Magnetic moments of MnV2C2 (Pbam)

The starting structure is that of Mo2MnB2 (P4/mbm), with Mo replaced by V, and B replaced by C.

VASP relaxed the atoms and the lattice in PBE, with PBE PAW potentials (C, V_pv, Mn_pv), a 520 eV cutoff, Gaussian smearing of 0.1 eV and 9×5×3 k-points along the computed cell's own vectors. The spins are collinear and spin–orbit coupling is left out, so no moment has an orbital part. An atom's moment is the part within a sphere round it, so the atoms' moments needn't add up to the cell's. In a test, such moments on V to Ni lay typically 0.2 to 0.4 μB from measured ordered moments. In a test, a search of spin orders like the one below ended with antiparallel spins for three in four known antiferromagnets, and with parallel ones for seven in eight ferromagnets.

Computing times, on virtual CPUs of a shared server
Method | k-points | Work | Runs | Total CPU time
PBE (VASP) | 9×5×3 | 1 cell of 20 atoms, relaxed | 9 | 2.5 h
A total includes any relaxation, mostly from another method's geometry, and further runs for band edges, spin states, other properties or references, whose cells and meshes can differ.

The relaxed crystal lies within 0.1 Å of the higher symmetry P4/mbm. In a test of crystals so near a higher symmetry, about one in twenty had stopped over 1 meV per atom short of its minimum. The PBE formation energy is against the pure elements, each relaxed by the same method, and has no fitted corrections. In a test on known compounds, such values lay typically 0.05 eV per atom from measured enthalpies, and over 0.18 in one case of ten. It doesn't show whether the crystal is stable against other compounds.

The crystal is orthorhombic (Pbam). Its 20-atom cell in JSON:
{"lattice_angstrom": [[0.0, 0.0, 3.0683], [5.383, 0.0, 0.0], [0.0, 10.6981, 0.0]], "species": ["C", "C", "C", "C", "C", "C", "C", "C", "V", "V", "V", "V", "V", "V", "V", "V", "Mn", "Mn", "Mn", "Mn"], "fractional": [[0.0, 0.1126, 0.3065], [0.0, 0.8874, 0.1935], [0.0, 0.6126, 0.4435], [0.0, 0.3874, 0.0565], [0.0, 0.1126, 0.8065], [0.0, 0.8874, 0.6935], [0.0, 0.6126, 0.9435], [0.0, 0.3874, 0.5565], [0.5, 0.676, 0.0882], [0.5, 0.324, 0.4118], [0.5, 0.176, 0.1618], [0.5, 0.824, 0.3382], [0.5, 0.676, 0.5882], [0.5, 0.324, 0.9118], [0.5, 0.176, 0.6618], [0.5, 0.824, 0.8382], [0.0, 0.5, 0.25], [0.0, 0.0, 0.0], [0.0, 0.5, 0.75], [0.0, 0.0, 0.5]]}

Spin moments in μB, in the same order of atoms:
PBE: 0.00 −0.02 0.00 −0.02 0.00 0.02 0.00 0.02 0.03 −0.06 0.03 0.06 −0.03 0.06 −0.03 −0.06 1.25 1.25 −1.25 −1.25

Property | Method and value
Net spin moment of the 20-atom cell | PBE gives 0.00 μB
Formation energy | PBE gives −0.194 eV/atom
Volume | PBE gives 8.83 Å³ per atom

In PBE the state given has antiparallel spins that cancel, and no gap or one of under 0.1 eV. Its spins started with sizes of 4 μB on Mn. The cell was doubled to hold this order. The crystal was first relaxed from a start with parallel spins, and two other patterns of signs were then tried at that geometry. The lower lay 7 meV per atom of Mn below the first state, so it was relaxed in its turn and is the one given. The first had parallel spins, with a net moment of 5.92 μB for this cell. So small a difference leaves the true order open. The relaxation kept the symmetry of the atoms and their starting spins. Any distortions of under 0.02 Å were then averaged out. The crystal started in the space group P4/mbm and ended in Pbam. That change may belong to this one state at 0 K, and need not be seen in a sample.